Crystal record: In2Ga7BN10 (P1)

In2Ga7BN10 was modelled from InGa4As5 (Cm; itself made from GaAs by substitution) by replacing As by N, then replacing 12.5% of the Ga by B in an ordered pattern.

Structure relaxed by r2SCAN in the program VASP. Also run on that structure: the hybrid HSE06 (VASP).

Computing times, on virtual CPUs of a shared Intel Xeon server
Method | k-points | One run
r2SCAN (VASP) | 4×3×3 | 5.4 min on 4 CPUs
MS0 (VASP) | 4×3×3 | 8.2 min on 2 CPUs
PBE0 (VASP) | 2×2×2 | 6.3 min on 12 CPUs
HSE06 (VASP) | 2×2×2 | 7.2 min on 12 CPUs
One run is the wall time to compute the 20-atom cell from scratch, at fixed geometry with those k-points, plus any analysis of its bands, orbitals and charges, which differs between methods.

The crystal is triclinic (P1). Its primitive cell in fractional coordinates:
a, b, c = 5.506, 6.371, 7.175 Å; α, β, γ = 102.79°, 82.48°, 73.21°
B 0.9956 0.9996 0.9936
Ga 0.9985 0.4976 0.9897
Ga 0.6069 0.2962 0.8166
Ga 0.5952 0.8114 0.8169
Ga 0.2041 0.0963 0.6143
Ga 0.2097 0.6071 0.6158
Ga 0.3791 0.7073 0.191
Ga 0.395 0.1939 0.1886
N 0.7727 0.1018 0.1858
N 0.7321 0.6244 0.2195
N 0.2892 0.9397 0.045
N 0.336 0.4281 0.0528
N 0.9583 0.1951 0.8656
N 0.9542 0.7589 0.8654
N 0.5449 0.0325 0.6688
N 0.5579 0.5278 0.6741
N 0.1777 0.8186 0.4556
N 0.186 0.3186 0.4598
In 0.8008 0.9033 0.3921
In 0.8062 0.3916 0.389

At 0 K, the machine-learned potential PET-OMat-S finds no imaginary vibration at the zone centre. Its r2SCAN energy of mixing from InGa4N5 and InB4N5 in the Cm structure is +50 meV/atom.

Property | r2SCAN | HSE06
Band gap (eV) | 1.56 | 2.41
Formation energy (eV/atom) | −0.506 | n/a
Volume per atom (Å³) | 11.49 | n/a
Harmonic-mean electron mass (m_e) | 0.164 | n/a

In r2SCAN the gap is direct in this ordered cell; the valence edge is mainly N p; the conduction edge is mainly N s and Ga s. The machine-learned potential PET-OMat-S disagrees on the formation energy, giving −0.359 eV/atom. PBE0 typically makes a semiconductor's gap 0.5 eV too wide. The hybrid PBE0 in the program VASP disagrees on the band gap, giving 3.09 eV.